Relaxed structures: Ag5CuSn2

Biaxial strain was applied to Ag5CuSn2 in the (100) plane. Positive strain is tensile. Indices refer to the conventional cell of the ordered crystal (Pmm2). The atoms and the rest of the lattice relaxed, so that the only stress is the imposed one.

Ag5CuSn2 (Pmm2), -1% biaxial strain in the (100) plane, relaxed in PBE:
{"group": "Pmm2", "cell": {"a": 4.849, "b": 5.865, "c": 5.215}, "sites": [["Ag", "1b", 0, 0.5, 0.6773], ["Ag", "2g", 0, 0.2462, 0.1617], ["Ag", "2h", 0.5, 0.2439, 0.8429], ["Cu", "1c", 0.5, 0, 0.3288], ["Sn", "1a", 0, 0, 0.6476], ["Sn", "1d", 0.5, 0.5, 0.3369]]}

Ag5CuSn2 (Pmm2), -2% biaxial strain in the (100) plane, relaxed in PBE:
{"group": "Pmm2", "cell": {"a": 4.906, "b": 5.806, "c": 5.162}, "sites": [["Ag", "1b", 0, 0.5, 0.6751], ["Ag", "2g", 0, 0.247, 0.1613], ["Ag", "2h", 0.5, 0.244, 0.8425], ["Cu", "1c", 0.5, 0, 0.3309], ["Sn", "1a", 0, 0, 0.6494], ["Sn", "1d", 0.5, 0.5, 0.3369]]}

Ag5CuSn2 (Pmm2), -3% biaxial strain in the (100) plane, relaxed in PBE:
{"group": "Pmm2", "cell": {"a": 4.969, "b": 5.747, "c": 5.11}, "sites": [["Ag", "1b", 0, 0.5, 0.6726], ["Ag", "2g", 0, 0.2477, 0.1604], ["Ag", "2h", 0.5, 0.2442, 0.8427], ["Cu", "1c", 0.5, 0, 0.3333], ["Sn", "1a", 0, 0, 0.6504], ["Sn", "1d", 0.5, 0.5, 0.3375]]}

Ag5CuSn2 (Pmm2), -3% biaxial strain in the (100) plane, other dimensions held, relaxed in PBE:
{"group": "Pmm2", "cell": {"a": 4.789, "b": 5.747, "c": 5.11}, "sites": [["Ag", "1b", 0, 0.5, 0.6744], ["Ag", "2g", 0, 0.2465, 0.1621], ["Ag", "2h", 0.5, 0.2442, 0.8417], ["Cu", "1c", 0.5, 0, 0.3322], ["Sn", "1a", 0, 0, 0.6502], ["Sn", "1d", 0.5, 0.5, 0.3355]]}
